Relaxed structures: In2GaAlO6

Biaxial strain was applied to In2GaAlO6 in the (0001) plane. Positive strain is tensile. The atoms and the rest of the lattice relaxed, so that the only stress is the imposed one.

In2GaAlO6 (P-6m2), -3% biaxial strain in the (0001) plane, relaxed in PBE (VASP):
{"group": "P-6m2", "cell": {"a": 3.229, "c": 12.439}, "sites": [["Al", "1b", 0, 0, 0.5], ["Ga", "1c", "1/3", "2/3", 0], ["In", "2i", "2/3", "1/3", 0.2546], ["O", "1e", "2/3", "1/3", 0], ["O", "1f", "2/3", "1/3", 0.5], ["O", "2g", 0, 0, 0.3462], ["O", "2h", "1/3", "2/3", 0.1631]]}

In2GaAlO6 (P-6m2), -4.5% biaxial strain in the (0001) plane, relaxed in PBE (VASP):
{"group": "P-6m2", "cell": {"a": 3.179, "c": 12.591}, "sites": [["Al", "1b", 0, 0, 0.5], ["Ga", "1c", "1/3", "2/3", 0], ["In", "2i", "2/3", "1/3", 0.2546], ["O", "1e", "2/3", "1/3", 0], ["O", "1f", "2/3", "1/3", 0.5], ["O", "2g", 0, 0, 0.3471], ["O", "2h", "1/3", "2/3", 0.1621]]}

In2GaAlO6 (P-6m2), -4.5% biaxial strain in the (0001) plane, other dimensions held, relaxed in PBE (VASP):
{"group": "P-6m2", "cell": {"a": 3.179, "c": 12.123}, "sites": [["Al", "1b", 0, 0, 0.5], ["Ga", "1c", "1/3", "2/3", 0], ["In", "2i", "2/3", "1/3", 0.2544], ["O", "1e", "2/3", "1/3", 0], ["O", "1f", "2/3", "1/3", 0.5], ["O", "2g", 0, 0, 0.3462], ["O", "2h", "1/3", "2/3", 0.1626]]}
